Relaxed structures: TiAl

The Ti and Al atoms of TiAl were arranged in different patterns on the sites that they share. All patterns used one cell of 6 atoms, and the atoms and the lattice relaxed.

TiAl (Pmmm), P4/mmm order, relaxed in PBE (GPAW):
{"group": "Pmmm", "cell": {"a": 2.821, "b": 2.827, "c": 4.071}, "sites": [["Al", "1h", 0.5, 0.5, 0.5], ["Ti", "1a", 0, 0, 0]]}

TiAl (Pmm2), relaxed in PBE (GPAW):
{"group": "Pmm2", "cell": {"a": 2.902, "b": 3.813, "c": 8.965}, "sites": [["Al", "1a", 0, 0, 0.6653], ["Al", "1d", 0.5, 0.5, 0.169], ["Al", "1d", 0.5, 0.5, 0.8256], ["Ti", "1a", 0, 0, 0.3325], ["Ti", "1a", 0, 0, 0.9989], ["Ti", "1d", 0.5, 0.5, 0.4954]]}
